Relaxed structures: As3Sb

A uniaxial stress strained As3Sb along [001]. Positive strain is tensile. Indices refer to the conventional cell of the ordered crystal (Pm). The atoms and the rest of the lattice relaxed, so that the only stress is the imposed one.

As3Sb (Pm), -1.6% uniaxial strain along [001], relaxed in PBEsol (VASP):
{"group": "Pm", "cell": {"a": 4.152, "b": 3.929, "c": 5.646, "beta": 93.93}, "sites": [["As", "1a", 0.5482, 0, 0.2438], ["As", "1b", 0.0267, 0.5, 0.7217], ["As", "1b", 0.9487, 0.5, 0.2739], ["Sb", "1a", 0.4764, 0, 0.7607]]}

As3Sb (Pm), -0.8% uniaxial strain along [001], relaxed in PBEsol (VASP):
{"group": "Pm", "cell": {"a": 4.153, "b": 3.929, "c": 5.692, "beta": 94.4}, "sites": [["As", "1a", 0.5466, 0, 0.243], ["As", "1b", 0.0276, 0.5, 0.7196], ["As", "1b", 0.9478, 0.5, 0.2757], ["Sb", "1a", 0.4781, 0, 0.7617]]}

As3Sb (Pm), +0.8% uniaxial strain along [001], relaxed in PBEsol (VASP) (doubtful):
{"group": "Pm", "cell": {"a": 4.151, "b": 3.924, "c": 5.784, "beta": 94.91}, "sites": [["As", "1a", 0.544, 0, 0.2411], ["As", "1b", 0.0277, 0.5, 0.7153], ["As", "1b", 0.9474, 0.5, 0.2786], ["Sb", "1a", 0.4809, 0, 0.765]]}

As3Sb (Pm), +1.6% uniaxial strain along [001], relaxed in PBEsol (VASP):
{"group": "Pm", "cell": {"a": 4.152, "b": 3.922, "c": 5.83, "beta": 95.4}, "sites": [["As", "1a", 0.5428, 0, 0.24], ["As", "1b", 0.0281, 0.5, 0.7135], ["As", "1b", 0.9468, 0.5, 0.2803], ["Sb", "1a", 0.4822, 0, 0.7662]]}

As3Sb (Pm), +1.6% uniaxial strain along [001], other dimensions held, relaxed in PBEsol (VASP):
{"group": "Pm", "cell": {"a": 4.152, "b": 3.925, "c": 5.829, "beta": 94.64}, "sites": [["As", "1a", 0.5443, 0, 0.2406], ["As", "1b", 0.0267, 0.5, 0.7133], ["As", "1b", 0.9483, 0.5, 0.2798], ["Sb", "1a", 0.4807, 0, 0.7664]]}
